Relaxed structures: NaLiTa2O6

In NaLiTa2O6, every Na atom was replaced by K or Ag. Each began in the structure of NaLiTa2O6, and the atoms and the lattice relaxed within its symmetry.

KLiTa2O6 (R3m), relaxed in PBE (VASP):
{"group": "R3m", "cell": {"a": 5.634, "c": 14.092}, "sites": [["K", "3a", 0, 0, 0.7556], ["Li", "3a", 0, 0, 0.197], ["O", "9b", 0.0015, 0.5007, 0.2638], ["O", "9b", 0.0104, 0.5052, 0.7688], ["Ta", "3a", 0, 0, 0.0009], ["Ta", "3a", 0, 0, 0.505]]}

AgLiTa2O6 (R3), relaxed in PBE (VASP):
{"group": "R3", "cell": {"a": 5.421, "c": 14.012}, "sites": [["Ag", "3a", 0, 0, 0.7539], ["Li", "3a", 0, 0, 0.2121], ["O", "9b", 0.0005, 0.399, 0.2623], ["O", "9b", 0.0095, 0.573, 0.7659], ["Ta", "3a", 0, 0, 0.5057], ["Ta", "3a", 0, 0, 0]]}

AgLiTa2O6 (R3), relaxed in MS2 (VASP):
{"group": "R3", "cell": {"a": 5.355, "c": 13.89}, "sites": [["Ag", "3a", 0, 0, 0.2456], ["Li", "3a", 0, 0, 0.7884], ["O", "9b", 0.0588, 0.3344, 0.0707], ["O", "9b", 0.1022, 0.7584, 0.5672], ["Ta", "3a", 0, 0, 0.0012], ["Ta", "3a", 0, 0, 0.4949]]}

AgLiTa2O6 (R3), held on the lattice of NaLiTa2O6, relaxed in PBE (VASP):
{"group": "R3", "cell": {"a": 5.398, "c": 13.894}, "sites": [["Ag", "3a", 0, 0, 0.2457], ["Li", "3a", 0, 0, 0.7851], ["O", "9b", 0.06, 0.334, 0.0715], ["O", "9b", 0.1012, 0.7585, 0.5681], ["Ta", "3a", 0, 0, 0.4939], ["Ta", "3a", 0, 0, 0.9998]]}
